Computed properties of BaSrZrSnO6 (I-4)

BaSrZrSnO6 was modelled from Sr2ZrTiO6 (Amm2; itself made from PbZrO3 by substitution) by replacing Ti by Sn, then relaxing it anew from a structure of space group I4/m, then replacing 50% of the Sr by Ba in an ordered pattern.

Method
We optimised the atoms and lattice with plane-wave r2SCAN in VASP, keeping the symmetry. We then ran the hybrid HSE06 (VASP) on the result. For comparison we relaxed it with PBE (VASP) and the machine-learned potential MACE-MPA-0.

Computing times, on virtual CPUs of a shared server
Method | k-points | One run
r2SCAN (VASP) | 6×6×6 | 4.4 min on 2 CPUs
PBE (VASP) | 6×6×6 | 3.4 min on 1 CPU
mBJ (VASP) | 6×6×6 | 3.5 min on 2 CPUs
HSE06 (VASP) | 3×3×3 | 7.1 min on 2 CPUs
MACE-MPA-0 | n/a | under 1 s on 1 CPU
One run is the wall time to compute the 10-atom cell from scratch, at fixed geometry with those k-points, plus any analysis of its bands, orbitals and charges, which differs between methods.

The HSE06 k-mesh misses a band edge, which was reached by a step of 0.42 eV along the r2SCAN bands.

Structure
data_BaSrZrSnO6
_symmetry_space_group_name_H-M 'I-4'
_symmetry_Int_Tables_number 82
_cell_length_a 5.821
_cell_length_b 5.821
_cell_length_c 8.318
_cell_angle_alpha 90
_cell_angle_beta 90
_cell_angle_gamma 90
loop_
_atom_site_label
_atom_site_fract_x
_atom_site_fract_y
_atom_site_fract_z
O1 0 0 0.2487
O2 0.2134 0.7164 0.0081
Sn1 0 0 0
Ba1 0.5 0 0.25
Sr1 0 0.5 0.25
Zr1 0 0 0.5

Properties
Property | r2SCAN | HSE06 | PBE | MACE-MPA-0
Band gap (eV) | 4.75 | 5.79 | 3.75 | n/a
Formation energy (eV/atom) | −3.086 | n/a | −2.775 | −2.882
Volume per atom (Å³) | 14.09 | n/a | 14.41 | 14.53
Harmonic-mean electron mass (m_e) | 0.508 | n/a | 0.483 | n/a

In r2SCAN the gap is nearly direct; the valence edge is mainly O p; the conduction edge is mainly Sn s and Zr d.

Stability
At 0 K, MACE-MPA-0 finds it unstable, with imaginary vibration at the zone centre (down to 46i cm⁻¹).